Computed properties of Y2Co2In (Immm)

Y2Co2In was built from Y2Ni2Ga (Immm) by replacing Ga by Al, then replacing Al by In, then replacing Ni by Co.

Structure relaxed by r2SCAN in the program VASP. Relaxed separately: PBEsol (VASP), the machine-learned potential PET-OMat-S and BEEF-vdW (VASP).

Computing times, on virtual CPUs of a shared Intel Xeon server
Method | k-points | One run
r2SCAN (VASP) | 11×11×11 | not given
PBEsol (VASP) | 11×11×11 | not given
BEEF-vdW (VASP) | 11×11×11 | not given
PET-OMat-S | n/a | under 1 s on 1 CPU
PBEsol+DMFT (w2dynamics) | 10×10×10 | 9 min on 8 CPUs
One run is the wall time to compute the 5-atom cell from scratch, at fixed geometry with those k-points, plus any analysis of its bands, orbitals and charges, which differs between methods. DMFT's k-points and times are for primitive cells, which can have fewer atoms, and one run covers its bands and all the iterations of its loop.

r2SCAN tends to overstate a metal's moments. BEEF-vdW is a GGA with nonlocal correlation for dispersion forces, fitted with surface chemistry in mind. The density of states is a broadened average over interpolated bands, and can be 20% or more from the value at the Fermi level itself. The spins were started parallel, and another order may lie lower.

The crystal is orthorhombic (Immm). Its primitive cell in POSCAR format:
Y2Co2In
1.0
-2.1341 2.8562 4.2183
2.1341 -2.8562 4.2183
2.1341 2.8562 -4.2183
Co In Y
2 1 2
Direct
0.3074 0 0.3074
0.6926 0 0.6926
0 0.5 0.5
0.2952 0.2952 0
0.7048 0.7048 0

At 0 K, PET-OMat-S finds no imaginary vibration in a supercell of 40 atoms.

Formation energy (eV/atom): r2SCAN gives −0.292, PBEsol gives −0.337, PET-OMat-S gives −0.320, BEEF-vdW gives −0.301
Spin moment per atom (μB): r2SCAN gives 0.39, PBEsol gives 0.08, BEEF-vdW gives 0.15
Volume per atom (Å³): r2SCAN gives 20.57, PBEsol gives 19.05, PET-OMat-S gives 20.00, BEEF-vdW gives 20.17
Bulk modulus (GPa): PET-OMat-S gives 85
Density of states at E_F (states/eV per atom): r2SCAN gives 0.75, PBEsol gives 0.79, BEEF-vdW gives 0.78

It has no band gap in r2SCAN. Dynamical mean-field theory (PBEsol+DMFT in w2dynamics; U = 7.3 eV and J = 0.88 eV on Co d) describes the paramagnet at 600 K. Such results depend on U and J. The paramagnet is a Fermi liquid. It has a mass enhancement of 1.4 and no large unscreened d moment.